Relaxed structures: Sn3GeSi10

In Sn3GeSi10, every Sn atom was replaced by C or Pb. Each began in the structure of Sn3GeSi10, and the atoms and the lattice relaxed within its symmetry.

C3GeSi10 (R3m), relaxed in r2SCAN (VASP):
{"group": "R3m", "cell": {"a": 3.515, "c": 62.798}, "sites": [["C", "3a", 0, 0, 0.3645], ["C", "3a", 0, 0, 0.39], ["C", "3a", 0, 0, 0.8165], ["Ge", "3a", 0, 0, 0.5296], ["Si", "3a", 0, 0, 0.0667], ["Si", "3a", 0, 0, 0.1039], ["Si", "3a", 0, 0, 0.2127], ["Si", "3a", 0, 0, 0.2497], ["Si", "3a", 0, 0, 0.4918], ["Si", "3a", 0, 0, 0.6505], ["Si", "3a", 0, 0, 0.6878], ["Si", "3a", 0, 0, 0.7859], ["Si", "3a", 0, 0, 0.9316], ["Si", "3a", 0, 0, 0.9687]]}

C3GeSi10 (R3m), relaxed in PBEsol (Quantum ESPRESSO):
{"group": "R3m", "cell": {"a": 3.444, "c": 63.735}, "sites": [["C", "3a", 0, 0, 0.365], ["C", "3a", 0, 0, 0.3901], ["C", "3a", 0, 0, 0.8161], ["Ge", "3a", 0, 0, 0.5285], ["Si", "3a", 0, 0, 0.0663], ["Si", "3a", 0, 0, 0.1029], ["Si", "3a", 0, 0, 0.2131], ["Si", "3a", 0, 0, 0.2492], ["Si", "3a", 0, 0, 0.4911], ["Si", "3a", 0, 0, 0.6519], ["Si", "3a", 0, 0, 0.6886], ["Si", "3a", 0, 0, 0.7861], ["Si", "3a", 0, 0, 0.9324], ["Si", "3a", 0, 0, 0.9688]]}

Pb3GeSi10 (R3m), relaxed in PBEsol (Quantum ESPRESSO):
{"group": "R3m", "cell": {"a": 4.053, "c": 70.3}, "sites": [["Ge", "3a", 0, 0, 0.5398], ["Pb", "3a", 0, 0, 0.3523], ["Pb", "3a", 0, 0, 0.394], ["Pb", "3a", 0, 0, 0.8238], ["Si", "3a", 0, 0, 0.0761], ["Si", "3a", 0, 0, 0.1094], ["Si", "3a", 0, 0, 0.2171], ["Si", "3a", 0, 0, 0.2506], ["Si", "3a", 0, 0, 0.5058], ["Si", "3a", 0, 0, 0.6371], ["Si", "3a", 0, 0, 0.6704], ["Si", "3a", 0, 0, 0.7859], ["Si", "3a", 0, 0, 0.927], ["Si", "3a", 0, 0, 0.9606]]}

Pb3GeSi10 (R3m), held on the lattice of Sn3GeSi10, relaxed in r2SCAN (VASP):
{"group": "R3m", "cell": {"a": 4.028, "c": 69.264}, "sites": [["Ge", "3a", 0, 0, 0.5396], ["Pb", "3a", 0, 0, 0.3525], ["Pb", "3a", 0, 0, 0.3941], ["Pb", "3a", 0, 0, 0.8237], ["Si", "3a", 0, 0, 0.0759], ["Si", "3a", 0, 0, 0.1093], ["Si", "3a", 0, 0, 0.2169], ["Si", "3a", 0, 0, 0.2505], ["Si", "3a", 0, 0, 0.5055], ["Si", "3a", 0, 0, 0.6374], ["Si", "3a", 0, 0, 0.6708], ["Si", "3a", 0, 0, 0.7858], ["Si", "3a", 0, 0, 0.9271], ["Si", "3a", 0, 0, 0.9608]]}

Pb3GeSi10 (R3m), held on the lattice of Sn3GeSi10, relaxed in PBEsol (Quantum ESPRESSO):
{"group": "R3m", "cell": {"a": 4.016, "c": 69.063}, "sites": [["Ge", "3a", 0, 0, 0.54], ["Pb", "3a", 0, 0, 0.3524], ["Pb", "3a", 0, 0, 0.3939], ["Pb", "3a", 0, 0, 0.8237], ["Si", "3a", 0, 0, 0.076], ["Si", "3a", 0, 0, 0.1095], ["Si", "3a", 0, 0, 0.2171], ["Si", "3a", 0, 0, 0.2508], ["Si", "3a", 0, 0, 0.5058], ["Si", "3a", 0, 0, 0.6369], ["Si", "3a", 0, 0, 0.6704], ["Si", "3a", 0, 0, 0.7858], ["Si", "3a", 0, 0, 0.9269], ["Si", "3a", 0, 0, 0.9607]]}
